Computed properties of Na3Ag2AuCl6 (C2/m)

This crystal was modelled from KAuCl2 (C2/m) by replacing 66.7% of the Au by Ag in an ordered pattern, then replacing K by Na.

PBEsol: plane-wave DFT (our DFT code), gave the structure
HSE06: hybrid DFT (our DFT code), relaxed for itself
RS-DDH: dielectric-dependent hybrid DFT (VASP), at the PBEsol geometry

Computing times, on virtual CPUs of a shared AMD EPYC server
Method | k-points | One run
PBEsol (our DFT code) | 4×4×4 | 84 s on 1 CPU
RS-DDH (VASP) | 2×2×2 | not given
HSE06 (our DFT code) | 2×2×2 | 68 s on 1 CPU
One run is the wall time to compute the 12-atom cell from scratch, at fixed geometry with those k-points, plus any analysis of its bands, orbitals and charges, which differs between methods. One run of RS-DDH (VASP) leaves out the run for its permittivity. Semilocal runs correct the energies, forces and stresses of HSE06 (our DFT code) for a coarse k-mesh, and a single run's time leaves them out.

RS-DDH is a range-separated dielectric-dependent hybrid on PBE, with a quarter of exact exchange within the Thomas-Fermi range and a share 1/ε∞ beyond it. By the cell's electronic permittivity in r2SCAN, 1/ε∞ is 36.2%. The HSE06 k-mesh is coarse, which can put its gap about 0.05 eV off.

The crystal is monoclinic (C2/m). Its primitive cell in POSCAR format:
Na3Ag2AuCl6
1.0
-1.7385 0 7.5604
3.5744 6.1691 -0.2287
-3.5744 6.1691 0.2287
Cl Na Ag Au
6 3 2 1
Direct
0.1901 0.3858 0.608
0.1965 0.731 0.9357
0.1901 0.0587 0.2808
0.8099 0.608 0.3858
0.8035 0.9357 0.731
0.8099 0.2808 0.0587
0 0.0042 0.0042
0 0.3333 0.3333
0 0.6624 0.6624
0.5 0.4926 0.4926
0.5 0.1741 0.1741
0.5 0.8333 0.8333

Property | PBEsol | HSE06 | RS-DDH
Band gap (eV) | 3.19 | 4.54 | 6.20
Formation energy (eV/atom) | −1.049 | −1.201 | n/a
Volume per atom (Å³) | 27.38 | 29.05 | n/a
Harmonic-mean electron mass (m_e) | 0.546 | 0.563 | n/a
Long-wavelength refractive index | 1.71 | n/a | n/a

In PBEsol the gap is nearly direct; the valence edge is mainly Cl p and Au d. Local-orbital rev-vdW-DF2 in the program CP2K has no result, as its relaxation didn't settle in 14 steps. r2SCAN in our DFT code has no result, as its relaxation didn't settle in 14 steps.

At 0 K, PBEsol finds almost no stiffness against one strain.